Relaxed structures: TiTa5NiPt

In TiTa5NiPt, every Ta atom was replaced by Nb, Mo or Hf. Each began in the structure of TiTa5NiPt, and the atoms and the lattice relaxed within its symmetry.

TiNb5NiPt (Pmm2), relaxed in PBEsol:
{"group": "Pmm2", "cell": {"a": 5.059, "b": 5.077, "c": 5.043}, "sites": [["Nb", "1a", 0, 0, 0.4967], ["Nb", "2f", 0.2474, 0.5, 0.7499], ["Nb", "2h", 0.5, 0.2517, 0.2516], ["Ni", "1b", 0, 0.5, 0.2422], ["Pt", "1c", 0.5, 0, 0.7577], ["Ti", "1a", 0, 0, 0.0004]]}

TiNb5NiPt (Pmm2), relaxed in HSE06:
{"group": "Pmm2", "cell": {"a": 5.073, "b": 5.09, "c": 5.076}, "sites": [["Nb", "1a", 0, 0, 0.4965], ["Nb", "2f", 0.2479, 0.5, 0.7498], ["Nb", "2h", 0.5, 0.2519, 0.2523], ["Ni", "1b", 0, 0.5, 0.2395], ["Pt", "1c", 0.5, 0, 0.7595], ["Ti", "1a", 0, 0, 0.0001]]}

TiMo5NiPt (Pmm2), relaxed in PBEsol:
{"group": "Pmm2", "cell": {"a": 4.897, "b": 4.917, "c": 4.893}, "sites": [["Mo", "1a", 0, 0, 0.4962], ["Mo", "2f", 0.2437, 0.5, 0.7406], ["Mo", "2h", 0.5, 0.2528, 0.2593], ["Ni", "1b", 0, 0.5, 0.2347], ["Pt", "1c", 0.5, 0, 0.7662], ["Ti", "1a", 0, 0, 0.0031]]}

TiMo5NiPt (Pmm2), relaxed in HSE06:
{"group": "Pmm2", "cell": {"a": 4.912, "b": 4.915, "c": 4.909}, "sites": [["Mo", "1a", 0, 0, 0.4983], ["Mo", "2f", 0.2392, 0.5, 0.7341], ["Mo", "2h", 0.5, 0.2544, 0.2646], ["Ni", "1b", 0, 0.5, 0.2284], ["Pt", "1c", 0.5, 0, 0.7727], ["Ti", "1a", 0, 0, 0.0033]]}

TiHf5NiPt (Pmm2), unstable to distortion according to a learned potential, relaxed in PBEsol:
{"group": "Pmm2", "cell": {"a": 5.286, "b": 5.305, "c": 5.16}, "sites": [["Hf", "1a", 0, 0, 0.4968], ["Hf", "2f", 0.2469, 0.5, 0.754], ["Hf", "2h", 0.5, 0.2502, 0.247], ["Ni", "1b", 0, 0.5, 0.2536], ["Pt", "1c", 0.5, 0, 0.7476], ["Ti", "1a", 0, 0, 0.9999]]}

TiHf5NiPt (Pmm2), unstable to distortion according to a learned potential, relaxed in HSE06:
{"group": "Pmm2", "cell": {"a": 5.337, "b": 5.374, "c": 5.223}, "sites": [["Hf", "1a", 0, 0, 0.499], ["Hf", "2f", 0.2481, 0.5, 0.7544], ["Hf", "2h", 0.5, 0.2485, 0.246], ["Ni", "1b", 0, 0.5, 0.2546], ["Pt", "1c", 0.5, 0, 0.7466], ["Ti", "1a", 0, 0, 0.9991]]}

TiMo5NiPt (Pmm2), held on the lattice of TiTa5NiPt, relaxed in r2SCAN:
{"group": "Pmm2", "cell": {"a": 5.102, "b": 5.116, "c": 5.056}, "sites": [["Mo", "1a", 0, 0, 0.498], ["Mo", "2f", 0.2401, 0.5, 0.7348], ["Mo", "2h", 0.5, 0.254, 0.2634], ["Ni", "1b", 0, 0.5, 0.2321], ["Pt", "1c", 0.5, 0, 0.7708], ["Ti", "1a", 0, 0, 0.0026]]}

TiMo5NiPt (Pmm2), held on the lattice of TiTa5NiPt, relaxed in PBEsol:
{"group": "Pmm2", "cell": {"a": 5.075, "b": 5.09, "c": 5.022}, "sites": [["Mo", "1a", 0, 0, 0.4982], ["Mo", "2f", 0.2422, 0.5, 0.7364], ["Mo", "2h", 0.5, 0.2531, 0.2623], ["Ni", "1b", 0, 0.5, 0.2336], ["Pt", "1c", 0.5, 0, 0.7681], ["Ti", "1a", 0, 0, 0.0028]]}

TiMo5NiPt (Pmm2), held on the lattice of TiTa5NiPt, relaxed in HSE06:
{"group": "Pmm2", "cell": {"a": 5.1, "b": 5.114, "c": 5.052}, "sites": [["Mo", "1a", 0, 0, 0.5003], ["Mo", "2f", 0.2334, 0.5, 0.7265], ["Mo", "2h", 0.5, 0.2593, 0.2699], ["Ni", "1b", 0, 0.5, 0.2281], ["Pt", "1c", 0.5, 0, 0.7757], ["Ti", "1a", 0, 0, 0.0031]]}
